Monoclinic Pb8S5Se3 from first principles

The starting structure is that of PbS (Fm-3m), with 3/8 of the S replaced by Se in one ordered arrangement.

How was it computed?
We optimised the atoms and lattice with plane-wave r2SCAN in our DFT code, keeping the symmetry. For comparison we relaxed it with PBEsol (our DFT code) and the machine-learned potential SevenNet-0.

Computing times, on virtual CPUs of a shared AMD EPYC server
Method | k-points | One run
r2SCAN (our DFT code) | 6×6×6 | 4.1 min on 2 CPUs
r2SCAN (VASP) | 6×6×6 | not given
PBEsol (our DFT code) | 6×6×6 | 2.3 min on 2 CPUs
r2SCAN+rVV10 (our DFT code) | 6×6×6 | 2.2 min on 2 CPUs
HSE06 (our DFT code) | 3×3×3 | 76 s on 4 CPUs
PBE0 (VASP) | 3×3×3 | not given
HSE06 (VASP) | 3×3×3 | not given
SevenNet-0 | n/a | under 1 s on 1 CPU
One run is the wall time to compute the 16-atom cell from scratch, at fixed geometry with those k-points, plus any analysis of its bands, orbitals and charges, which differs between methods. Semilocal runs correct the energies, forces and stresses of HSE06 (our DFT code) and HSE06 (VASP) for a coarse k-mesh, and a single run's time leaves them out.

The formation energy's elemental references include the S8 molecule.

What does the calculation predict?
Method | Formation energy (eV/atom) | Bulk modulus (GPa) | Shear modulus (GPa)
r2SCAN | −0.684 | n/a | n/a
PBEsol | −0.550 | 57 | 32
SevenNet-0 | −0.552 | 46 | 21

What is known of its stability?
The polar vibrations of monochalcogenides of Ge, Sn or Pb are sensitive to the pseudopotential, the basis and, with a narrow gap or none, the k-mesh. Under one functional, two programs can differ on them by tens of cm⁻¹, and even on whether the cell is stable, so a difference between methods needn't come from the functional. At 0 K, PBEsol finds no imaginary vibration at the zone centre.

Where are the atoms?
data_Pb8S5Se3
_symmetry_space_group_name_H-M 'Cm'
_symmetry_Int_Tables_number 8
_cell_length_a 18.657
_cell_length_b 4.278
_cell_length_c 14.196
_cell_angle_alpha 90
_cell_angle_beta 128.54
_cell_angle_gamma 90
loop_
_atom_site_label
_atom_site_fract_x
_atom_site_fract_y
_atom_site_fract_z
S1 0.1834 0 0.0563
S2 0.937 0 0.3136
S3 0.4384 0 0.8115
S4 0.0653 0 0.6881
S5 0.8132 0 0.9431
Se1 0.5602 0 0.184
Se2 0.6916 0 0.5688
Se3 0.3108 0 0.4349
Pb1 0.998 0 0.9927
Pb2 0.7504 0 0.2438
Pb3 0.3719 0 0.1245
Pb4 0.5002 0 0.5004
Pb5 0.1214 0 0.374
Pb6 0.2522 0 0.759
Pb7 0.8807 0 0.6316
Pb8 0.6252 0 0.8737